Relaxed structures: Mg2RuSn

One point defect at a time was put into Mg2RuSn: Sn-on-Mg antisite; Mg-on-Ru antisite. The perfect cell has 32 atoms. Its lattice was held, and the atoms relaxed.

Mg2RuSn (P63/mmc), relaxed in PBEsol:
{"group": "P6_3/mmc", "cell": {"a": 4.532, "c": 8.575}, "sites": [["Mg", "4f", "1/3", "2/3", 0.5754], ["Ru", "2c", "1/3", "2/3", 0.25], ["Sn", "2b", 0, 0, 0.25]]}

Mg2RuSn (P63/mmc), relaxed in r2SCAN+rVV10:
{"group": "P6_3/mmc", "cell": {"a": 4.534, "c": 8.598}, "sites": [["Mg", "4f", "1/3", "2/3", 0.5757], ["Ru", "2c", "1/3", "2/3", 0.25], ["Sn", "2b", 0, 0, 0.25]]}

A neutral Sn-on-Mg antisite in Mg2RuSn (P63/mmc), 32-atom cell, relaxed in r2SCAN:
{"group": "P3m1", "cell": {"a": 9.089, "c": 8.631}, "sites": [["Mg", "1a", 0, 0, 0.9253], ["Mg", "1c", "2/3", "1/3", 0.0704], ["Mg", "1c", "2/3", "1/3", 0.4213], ["Mg", "3d", 0.0097, 0.5048, 0.9253], ["Mg", "3d", 0.1647, 0.3293, 0.0755], ["Mg", "3d", 0.1687, 0.3374, 0.4227], ["Mg", "3d", 0.5018, 0.0036, 0.5761], ["Ru", "1a", 0, 0, 0.2574], ["Ru", "1c", "2/3", "1/3", 0.7482], ["Ru", "3d", 0.0006, 0.5003, 0.2499], ["Ru", "3d", 0.1632, 0.3264, 0.7459], ["Sn", "1a", 0, 0, 0.5742], ["Sn", "1b", "1/3", "2/3", 0.2421], ["Sn", "1b", "1/3", "2/3", 0.7446], ["Sn", "3d", 0.3355, 0.1677, 0.2463], ["Sn", "3d", 0.3386, 0.1693, 0.7639]]}

A neutral Sn-on-Mg antisite in Mg2RuSn (P63/mmc), 32-atom cell, relaxed in PBEsol:
{"group": "P3m1", "cell": {"a": 9.063, "c": 8.575}, "sites": [["Mg", "1a", 0, 0, 0.9266], ["Mg", "1c", "2/3", "1/3", 0.0701], ["Mg", "1c", "2/3", "1/3", 0.4213], ["Mg", "3d", 0.0097, 0.5049, 0.9257], ["Mg", "3d", 0.1647, 0.3293, 0.0748], ["Mg", "3d", 0.1692, 0.3385, 0.4229], ["Mg", "3d", 0.5022, 0.0043, 0.5756], ["Ru", "1a", 0, 0, 0.2576], ["Ru", "1c", "2/3", "1/3", 0.748], ["Ru", "3d", 0.0005, 0.5002, 0.2497], ["Ru", "3d", 0.1632, 0.3264, 0.7458], ["Sn", "1a", 0, 0, 0.5745], ["Sn", "1b", "1/3", "2/3", 0.241], ["Sn", "1b", "1/3", "2/3", 0.7432], ["Sn", "3d", 0.3351, 0.1676, 0.2469], ["Sn", "3d", 0.3384, 0.1692, 0.7645]]}

A neutral Sn-on-Mg antisite in Mg2RuSn (P63/mmc), 32-atom cell, relaxed in r2SCAN+rVV10:
{"group": "P3m1", "cell": {"a": 9.067, "c": 8.598}, "sites": [["Mg", "1a", 0, 0, 0.0705], ["Mg", "1a", 0, 0, 0.4211], ["Mg", "1b", "1/3", "2/3", 0.9255], ["Mg", "3d", 0.0039, 0.5019, 0.0754], ["Mg", "3d", 0.3299, 0.1649, 0.576], ["Mg", "3d", 0.3431, 0.1716, 0.9252], ["Mg", "3d", 0.502, 0.004, 0.4226], ["Ru", "1a", 0, 0, 0.748], ["Ru", "1b", "1/3", "2/3", 0.2574], ["Ru", "3d", 0.0069, 0.5034, 0.7459], ["Ru", "3d", 0.3339, 0.1669, 0.2498], ["Sn", "1b", "1/3", "2/3", 0.5747], ["Sn", "1c", "2/3", "1/3", 0.2423], ["Sn", "1c", "2/3", "1/3", 0.7444], ["Sn", "3d", 0.1641, 0.3282, 0.7639], ["Sn", "3d", 0.1656, 0.3313, 0.2465]]}

A neutral Mg-on-Ru antisite in Mg2RuSn (P63/mmc), 32-atom cell, relaxed in r2SCAN:
{"group": "P-6m2", "cell": {"a": 9.089, "c": 8.631}, "sites": [["Mg", "1a", 0, 0, 0], ["Mg", "2g", 0, 0, 0.338], ["Mg", "2i", "2/3", "1/3", 0.1776], ["Mg", "6n", 0.1729, 0.3458, 0.1799], ["Mg", "6n", 0.5021, 0.0042, 0.3273], ["Ru", "1f", "2/3", "1/3", 0.5], ["Ru", "3j", 0.004, 0.502, 0], ["Ru", "3k", 0.1665, 0.333, 0.5], ["Sn", "1c", "1/3", "2/3", 0], ["Sn", "1d", "1/3", "2/3", 0.5], ["Sn", "3j", 0.3464, 0.1732, 0], ["Sn", "3k", 0.3344, 0.1672, 0.5]]}

A neutral Mg-on-Ru antisite in Mg2RuSn (P63/mmc), 32-atom cell, relaxed in PBEsol:
{"group": "P-6m2", "cell": {"a": 9.063, "c": 8.575}, "sites": [["Mg", "1a", 0, 0, 0], ["Mg", "2g", 0, 0, 0.337], ["Mg", "2i", "2/3", "1/3", 0.1779], ["Mg", "6n", 0.173, 0.3461, 0.1802], ["Mg", "6n", 0.5021, 0.0043, 0.3268], ["Ru", "1f", "2/3", "1/3", 0.5], ["Ru", "3j", 0.004, 0.502, 0], ["Ru", "3k", 0.1665, 0.3329, 0.5], ["Sn", "1c", "1/3", "2/3", 0], ["Sn", "1d", "1/3", "2/3", 0.5], ["Sn", "3j", 0.3461, 0.173, 0], ["Sn", "3k", 0.3343, 0.1672, 0.5]]}

A neutral Mg-on-Ru antisite in Mg2RuSn (P63/mmc), 32-atom cell, relaxed in r2SCAN+rVV10:
{"group": "P-6m2", "cell": {"a": 9.067, "c": 8.598}, "sites": [["Mg", "1c", "1/3", "2/3", 0], ["Mg", "2g", 0, 0, 0.1774], ["Mg", "2h", "1/3", "2/3", 0.3379], ["Mg", "6n", 0.3292, 0.1646, 0.3272], ["Mg", "6n", 0.5062, 0.0124, 0.1797], ["Ru", "1b", 0, 0, 0.5], ["Ru", "3j", 0.3371, 0.1686, 0], ["Ru", "3k", 0.0002, 0.5001, 0.5], ["Sn", "1e", "2/3", "1/3", 0], ["Sn", "1f", "2/3", "1/3", 0.5], ["Sn", "3j", 0.1603, 0.3207, 0], ["Sn", "3k", 0.1662, 0.3324, 0.5]]}
